Monoclinic SiGe5N8 from first principles

SiGe5N8 was derived from Si3N4 (P31c) by replacing 83.3% of the Si by Ge in an ordered pattern.

Method
The geometry is from PBEsol (our DFT code, 420 eV cutoff) under symmetry constraints. Values from the machine-learned potential MACE-MPA-0 follow a separate relaxation.

Computing times, on virtual CPUs of a shared Intel Xeon (Granite Rapids) server
Method | k-points | One run
PBEsol (our DFT code) | 4×3×3 | 4 min on 1 CPU
r2SCAN (our DFT code) | 4×3×3 | 2.7 min on 1 CPU
HSE06@PBE (GPAW) | 2×2×2 | not given
MACE-MPA-0 | n/a | under 1 s on 1 CPU
One run is the wall time to compute the 28-atom cell from scratch, at fixed geometry with those k-points, plus any analysis of its bands, orbitals and charges, which differs between methods.

Structure
Monoclinic, Cc (No. 9), with a = 8.162 Å, b = 14.064 Å, c = 5.899 Å, β = 90.1°
N 4a (0.135, 0.4748, 0.031), 4a (0.140, 0.1946, 0.029), 4a (0.212, 0.1706, 0.533), 4a (0.500, 0.5077, 0.008), 4a (0.351, 0.6588, 0.257), 4a (0.498, 0.1664, 0.875), 4a (0.321, 0.0015, 0.258), 4a (0.341, 0.3435, 0.272)
Ge 4a (0.172, 0.2557, 0.304), 4a (0.294, 0.2145, 0.805), 4a (0.336, 0.4174, 0.010), 4a (0.031, 0.4593, 0.305), 4a (0.209, 0.0404, 0.507)
Si 4a (0.458, 0.6290, 0.010)

Si has 4 N at 1.74 to 1.75 Å; Ge has 4 N at 1.82 to 1.86 Å.

Properties
Property | PBEsol | MACE-MPA-0
Formation energy (eV/atom) | −0.335 | −0.287
Bulk modulus (GPa) | 181 | 162
Shear modulus (GPa) | 96 | 86

Stability
At 0 K, PBEsol finds no imaginary vibration at the zone centre.